Crystal record: Pd6Si2Ge (P-6)

This crystal was built from Pd2Ge (P-62m) by replacing 66.7% of the Ge by Si in an ordered pattern.

Method
The DFT code relaxed the cell in PBEsol, with the DFT code's soft PAW datasets, plane waves to 420 eV, Gaussian smearing of 0.1 eV. A copy was also relaxed with the machine-learned potential PET-OMat-S.

Computing times, on virtual CPUs of a shared Intel Xeon (Granite Rapids) server
Method | k-points | One run
PBEsol | 6×6×9 | 3.1 min on 1 CPU
PET-OMat-S | n/a | under 1 s on 1 CPU
One run is the wall time to compute the 9-atom cell from scratch, at fixed geometry with those k-points, plus any analysis of its bands, orbitals and charges, which differs between methods.

The density of states is a broadened average over interpolated bands, and can be 20% or more from the value at the Fermi level itself.

Structure
The crystal is hexagonal (P-6). Its primitive cell in JSON:
{"lattice_angstrom": [[6.538, 0.0, 0.0], [-3.269, 5.6621, 0.0], [0.0, 0.0, 3.4428]], "species": ["Si", "Si", "Ge", "Pd", "Pd", "Pd", "Pd", "Pd", "Pd"], "fractional": [[0.6667, 0.3333, 0.0], [0.0, 0.0, 0.5], [0.3333, 0.6667, 0.0], [0.6178, 0.0238, 0.5], [0.406, 0.3822, 0.5], [0.9762, 0.594, 0.5], [0.0039, 0.2628, 0.0], [0.7372, 0.7412, 0.0], [0.2588, 0.9961, 0.0]]}

Stability
At 0 K, PET-OMat-S finds no imaginary vibration in a supercell of 72 atoms. Its PBEsol energy of mixing from Pd2Ge and Pd2Si in the P31m structure is −13 meV/atom.

Properties
Property | Method and value
Formation energy (eV/atom) | PBEsol gives −0.715, PET-OMat-S gives −0.652
Volume per atom (Å³) | PBEsol gives 14.16, PET-OMat-S gives 14.73
Bulk modulus (GPa) | PET-OMat-S gives 165
Density of states within 0.4 eV of E_F (states/eV per atom) | PBEsol gives 0.21

It has no band gap in PBEsol.